Nb3TaN4 (Amm2)

Nb3TaN4 was built from Nb3WN4 (Amm2; itself made from NbN by substitution) by replacing W by Ta.

The geometry is from PBEsol (420 eV cutoff) under symmetry constraints. Values from the machine-learned potential PET-OMat-S follow a separate relaxation.

Computing times, on virtual CPUs of a shared Intel Xeon (Granite Rapids) server
Method | k-points | One run
PBEsol | 12×7×7 | 1.7 min on 1 CPU
r2SCAN+SOC | 12×7×7 | 6.5 min on 2 CPUs
PET-OMat-S | n/a | under 1 s on 1 CPU
One run is the wall time to compute the 8-atom cell from scratch, at fixed geometry with those k-points, plus any analysis of its bands, orbitals and charges, which differs between methods.

Formation energy (eV/atom): PBEsol gives −1.334, PET-OMat-S gives −1.160
Volume per atom (Å³): PBEsol gives 10.65, PET-OMat-S gives 11.07
Bulk modulus (GPa): PET-OMat-S gives 324

It has no band gap in PBEsol.

At 0 K, PET-OMat-S finds no imaginary vibration in a supercell of 16 atoms.

The crystal is orthorhombic, Amm2 (No. 38), with a = 2.932 Å, b = 5.722 Å, c = 10.157 Å. Its sites are N 4e (1/2, 0.248, 0.1656), 4d (0, 0.251, 0.4177); Nb 2b (1/2, 0, 0.8330), 2b (1/2, 0, 0.3342), 2a (0, 0, 0.5834); Ta 2a (0, 0, 0.0828). Ta has 6 N at 2.20 to 2.21 Å; Nb has 6 N at 2.21 to 2.23 Å.